Relaxed structures: Ga6PAs5

In Ga6PAs5, a fraction x of the As atoms was replaced by Sb. Every composition used one cell of 12 atoms with 5 of these sites, and the atoms and the lattice relaxed.

Ga6PAs5 (C2), relaxed in PBE0-1/3:
{"group": "C2", "cell": {"a": 12.57, "b": 5.625, "c": 7.951, "beta": 108.43}, "sites": [["As", "2b", 0, 0.2496, 0.5], ["As", "4c", 0.166, 0.7503, 0.3309], ["As", "4c", 0.1667, 0.7501, 0.8354], ["Ga", "4c", 0.0005, 0.0055, 0.7557], ["Ga", "4c", 0.1628, 0.4926, 0.0809], ["Ga", "4c", 0.1661, 0.502, 0.5836], ["P", "2a", 0, 0.2494, 0]]}

Ga6PSb2As3 (P1), relaxed in HSE06:
12
Lattice="6.4782 -2.8969 -0.0003 6.4786 2.8977 -0.0001 -2.5927 0.0001 7.7776" pbc="T T T"
Ga 8.373 -0.178 0.627
As 3.91 1.451 1.285
Ga 5.742 -2.801 1.864
Sb 7.775 1.456 2.574
Ga 3.348 0.081 3.272
As 5.162 -1.452 3.881
Ga 7.12 -0.125 4.539
As 2.614 1.45 5.212
Ga 4.426 -2.799 5.848
Sb 6.472 1.455 6.498
Ga 2.082 0.022 7.182
P 3.863 -1.451 7.771

Ga6PSb2As3 (P1), relaxed in PBEsol:
12
Lattice="6.4497 -2.8833 -0.0008 6.4501 2.8842 -0.0007 -2.582 0.0001 7.7452" pbc="T T T"
Ga 8.335 -0.182 0.623
As 3.893 1.444 1.278
Ga 5.715 -2.786 1.853
Sb 7.742 1.451 2.561
Ga 3.336 0.083 3.259
As 5.14 -1.447 3.865
Ga 7.088 -0.125 4.519
As 2.602 1.442 5.191
Ga 4.403 -2.783 5.824
Sb 6.442 1.45 6.471
Ga 2.076 0.022 7.153
P 3.846 -1.445 7.738

Ga6PSb2As3 (P1), relaxed in r2SCAN:
12
Lattice="6.4654 -2.8906 -0.0005 6.4658 2.8915 -0.0004 -2.5878 0 7.763" pbc="T T T"
Ga 8.357 -0.18 0.625
As 3.903 1.448 1.282
Ga 5.729 -2.794 1.86
Sb 7.759 1.452 2.569
Ga 3.343 0.082 3.266
As 5.152 -1.448 3.874
Ga 7.106 -0.127 4.53
As 2.609 1.447 5.202
Ga 4.415 -2.792 5.836
Sb 6.459 1.451 6.485
Ga 2.079 0.023 7.169
P 3.855 -1.447 7.756

Ga6PSb2As3 (P1), relaxed in PBE0-1/3:
12
Lattice="6.4498 -2.8868 0.0004 6.4502 2.8876 0.0006 -2.5805 0 7.7424" pbc="T T T"
Ga 8.338 -0.177 0.625
As 3.893 1.446 1.28
Ga 5.717 -2.792 1.857
Sb 7.741 1.451 2.564
Ga 3.333 0.081 3.257
As 5.14 -1.447 3.864
Ga 7.089 -0.126 4.52
As 2.604 1.444 5.189
Ga 4.408 -2.789 5.821
Sb 6.444 1.45 6.469
Ga 2.073 0.023 7.149
P 3.847 -1.446 7.736

Ga6PSb3As2 (C2), relaxed in PBEsol:
{"group": "C2", "cell": {"a": 13.1, "b": 5.844, "c": 8.282, "beta": 108.58}, "sites": [["As", "4c", 0.1658, 0.7504, 0.3297], ["Ga", "4c", 0.0051, 0.0064, 0.2376], ["Ga", "4c", 0.1565, 0.4913, 0.0855], ["Ga", "4c", 0.1718, 0.5024, 0.5771], ["P", "2a", 0, 0.2493, 0], ["Sb", "2b", 0, 0.249, 0.5], ["Sb", "4c", 0.1667, 0.7503, 0.8352]]}

Ga6PSb3As2 (C2), relaxed in r2SCAN:
{"group": "C2", "cell": {"a": 13.131, "b": 5.86, "c": 8.302, "beta": 108.55}, "sites": [["As", "4c", 0.1658, 0.7503, 0.33], ["Ga", "4c", 0.005, 0.0062, 0.238], ["Ga", "4c", 0.1567, 0.4917, 0.0855], ["Ga", "4c", 0.1718, 0.5022, 0.5772], ["P", "2a", 0, 0.2494, 0], ["Sb", "2b", 0, 0.2492, 0.5], ["Sb", "4c", 0.1667, 0.7502, 0.8351]]}

Ga6PSb3As2 (C2), relaxed in PBE0-1/3:
{"group": "C2", "cell": {"a": 13.094, "b": 5.849, "c": 8.277, "beta": 108.55}, "sites": [["As", "4c", 0.1658, 0.7503, 0.3301], ["Ga", "4c", 0.005, 0.0061, 0.2382], ["Ga", "4c", 0.1568, 0.4919, 0.0856], ["Ga", "4c", 0.1718, 0.5022, 0.5773], ["P", "2a", 0, 0.2494, 0], ["Sb", "2b", 0, 0.2493, 0.5], ["Sb", "4c", 0.1667, 0.7502, 0.8351]]}

Ga6PSb4As (C2), relaxed in PBEsol:
{"group": "C2", "cell": {"a": 13.238, "b": 5.914, "c": 8.38, "beta": 108.45}, "sites": [["As", "2b", 0, 0.2474, 0.5], ["Ga", "4c", 0.0004, 0.0269, 0.7568], ["Ga", "4c", 0.1537, 0.481, 0.0762], ["Ga", "4c", 0.1569, 0.4916, 0.5789], ["P", "2a", 0, 0.2487, 0], ["Sb", "4c", 0.1651, 0.7513, 0.33], ["Sb", "4c", 0.1657, 0.7512, 0.8353]]}

Ga6PSb4As (C2), relaxed in r2SCAN:
{"group": "C2", "cell": {"a": 13.279, "b": 5.934, "c": 8.405, "beta": 108.44}, "sites": [["As", "2b", 0, 0.2482, 0.5], ["Ga", "4c", 0.0004, 0.0267, 0.7566], ["Ga", "4c", 0.1538, 0.4813, 0.0764], ["Ga", "4c", 0.1571, 0.4913, 0.579], ["P", "2a", 0, 0.2492, 0], ["Sb", "4c", 0.165, 0.751, 0.3302], ["Sb", "4c", 0.1656, 0.751, 0.8351]]}

Ga6PSb4As (C2), relaxed in PBE0-1/3:
{"group": "C2", "cell": {"a": 13.237, "b": 5.923, "c": 8.375, "beta": 108.43}, "sites": [["As", "2b", 0, 0.2483, 0.5], ["Ga", "4c", 0.0004, 0.0264, 0.7564], ["Ga", "4c", 0.1541, 0.4815, 0.0765], ["Ga", "4c", 0.1573, 0.4913, 0.5791], ["P", "2a", 0, 0.249, 0], ["Sb", "4c", 0.165, 0.7511, 0.3302], ["Sb", "4c", 0.1656, 0.751, 0.8351]]}

Ga6PSb5 (C2), relaxed in PBEsol:
{"group": "C2", "cell": {"a": 13.392, "b": 5.989, "c": 8.487, "beta": 108.4}, "sites": [["Ga", "4c", 0.0014, 0.0171, 0.7682], ["Ga", "4c", 0.1546, 0.4759, 0.0753], ["Ga", "4c", 0.1648, 0.5076, 0.5836], ["P", "2a", 0, 0.248, 0], ["Sb", "2b", 0, 0.2482, 0.5], ["Sb", "4c", 0.165, 0.7509, 0.325], ["Sb", "4c", 0.1667, 0.7503, 0.8404]]}

Ga6PSb5 (C2), relaxed in r2SCAN:
{"group": "C2", "cell": {"a": 13.44, "b": 6.011, "c": 8.516, "beta": 108.4}, "sites": [["Ga", "4c", 0.0014, 0.017, 0.768], ["Ga", "4c", 0.1548, 0.4765, 0.0754], ["Ga", "4c", 0.165, 0.507, 0.5837], ["P", "2a", 0, 0.2482, 0], ["Sb", "2b", 0, 0.2488, 0.5], ["Sb", "4c", 0.1648, 0.7508, 0.3253], ["Sb", "4c", 0.1667, 0.7501, 0.8401]]}

Ga6PSb5 (C2), relaxed in PBE0-1/3:
{"group": "C2", "cell": {"a": 13.393, "b": 5.997, "c": 8.484, "beta": 108.39}, "sites": [["Ga", "4c", 0.0014, 0.0168, 0.7676], ["Ga", "4c", 0.155, 0.477, 0.0756], ["Ga", "4c", 0.1651, 0.5068, 0.5837], ["P", "2a", 0, 0.2482, 0], ["Sb", "2b", 0, 0.2489, 0.5], ["Sb", "4c", 0.1648, 0.7508, 0.3254], ["Sb", "4c", 0.1667, 0.7501, 0.84]]}
